Relaxed structures: NiAg3In2

In NiAg3In2, a fraction x of the Ni atoms was replaced by Au. Every composition used one cell of 12 atoms with 2 of these sites, and the atoms and the lattice relaxed.

NiAg3In2 (Pm), relaxed in r2SCAN (VASP):
{"group": "Pm", "cell": {"a": 4.947, "b": 4.72, "c": 5.133, "beta": 118.72}, "sites": [["Ag", "1a", 0.3512, 0, 0.3412], ["Ag", "1a", 0.665, 0, 0.007], ["Ag", "1b", 0.6537, 0.5, 0.6562], ["In", "1a", 0.0295, 0, 0.7086], ["In", "1b", 0.984, 0.5, 0.3035], ["Ni", "1b", 0.3167, 0.5, 0.9835]]}

NiAg3In2 (Pm), relaxed in PBEsol (VASP):
{"group": "Pm", "cell": {"a": 4.899, "b": 4.679, "c": 5.078, "beta": 118.74}, "sites": [["Ag", "1a", 0.3501, 0, 0.3415], ["Ag", "1a", 0.6637, 0, 0.006], ["Ag", "1b", 0.6539, 0.5, 0.6555], ["In", "1a", 0.0269, 0, 0.7077], ["In", "1b", 0.9847, 0.5, 0.3027], ["Ni", "1b", 0.3207, 0.5, 0.9867]]}

AuAg3In2 (Pm), relaxed in r2SCAN (VASP):
{"group": "Pm", "cell": {"a": 5.172, "b": 4.852, "c": 5.206, "beta": 119.55}, "sites": [["Ag", "1a", 0.6523, 0, 0.9953], ["Ag", "1a", 0.9943, 0, 0.6583], ["Ag", "1b", 0.346, 0.5, 0.0008], ["Au", "1b", 0.0077, 0.5, 0.3439], ["In", "1a", 0.3082, 0, 0.3124], ["In", "1b", 0.6915, 0.5, 0.6894]]}

AuAg3In2 (Pm), relaxed in PBEsol (VASP):
{"group": "Pm", "cell": {"a": 5.112, "b": 4.809, "c": 5.145, "beta": 119.68}, "sites": [["Ag", "1a", 0.6529, 0, 0.9949], ["Ag", "1a", 0.9944, 0, 0.6573], ["Ag", "1b", 0.3457, 0.5, 0.0016], ["Au", "1b", 0.0069, 0.5, 0.3447], ["In", "1a", 0.3086, 0, 0.3108], ["In", "1b", 0.6916, 0.5, 0.6907]]}
